Relaxed structures: Au3Ag3Al2

Films of Au3Ag3Al2 with (10-10) faces were cut to different thicknesses. Each has the bulk's composition, and bare surfaces. Indices refer to the conventional cell of the ordered crystal (P-62m). The in-plane lattice was held at the bulk's, and all atoms relaxed.

Au3Ag3Al2 (P-62m), relaxed in PBEsol:
{"group": "P-62m", "cell": {"a": 7.223, "c": 2.919}, "sites": [["Ag", "3f", 0, 0.2345, 0], ["Al", "2c", "1/3", "2/3", 0], ["Au", "3g", 0, 0.6027, 0.5]]}

The (10-10) surface of Au3Ag3Al2 (P-62m), 6.3 Å film, relaxed in PBEsol:
8
Lattice="7.224 0 0 0 2.9181 0 0 0 17.9783" pbc="T T F"
Au 2.134 1.459 6.586
Al 0.023 0 6.945
Ag 4.47 0 7.409
Ag 2.006 0 8.989
Au 6.413 1.459 8.989
Ag 4.47 0 10.569
Al 0.023 0 11.033
Au 2.134 1.459 11.392

The (10-10) surface of Au3Ag3Al2 (P-62m), 12.5 Å film, relaxed in PBEsol:
16
Lattice="7.224 0 0 0 2.9181 0 0 0 24.2337" pbc="T T F"
Au 2.145 1.459 6.619
Al 0.039 0 6.831
Ag 4.434 0 7.495
Au 6.467 1.459 8.899
Ag 1.956 0 9.064
Ag 4.466 0 10.461
Al 7.209 0 11
Au 2.18 1.459 11.524
Au 5.792 1.459 12.709
Al 3.597 0 13.234
Ag 0.854 0 13.773
Ag 5.568 0 15.17
Au 2.855 1.459 15.335
Ag 0.822 0 16.738
Al 3.651 0 17.402
Au 5.757 1.459 17.614

The (10-10) surface of Au3Ag3Al2 (P-62m), 18.8 Å film, relaxed in PBEsol:
24
Lattice="7.224 0 0 0 2.9181 0 0 0 30.4892" pbc="T T F"
Au 2.13 1.459 6.619
Al 0.021 0 6.81
Ag 4.424 0 7.483
Au 6.459 1.459 8.888
Ag 1.943 0 9.053
Ag 4.467 0 10.451
Al 7.202 0 10.997
Au 2.168 1.459 11.505
Au 5.812 1.459 12.735
Al 3.632 0 13.165
Ag 0.856 0 13.782
Ag 5.565 0 15.245
Au 2.898 1.459 15.245
Ag 0.856 0 16.707
Al 3.632 0 17.324
Au 5.812 1.459 17.754
Au 2.168 1.459 18.985
Al 7.202 0 19.492
Ag 4.467 0 20.038
Ag 1.943 0 21.437
Au 6.459 1.459 21.601
Ag 4.424 0 23.006
Al 0.021 0 23.679
Au 2.13 1.459 23.87
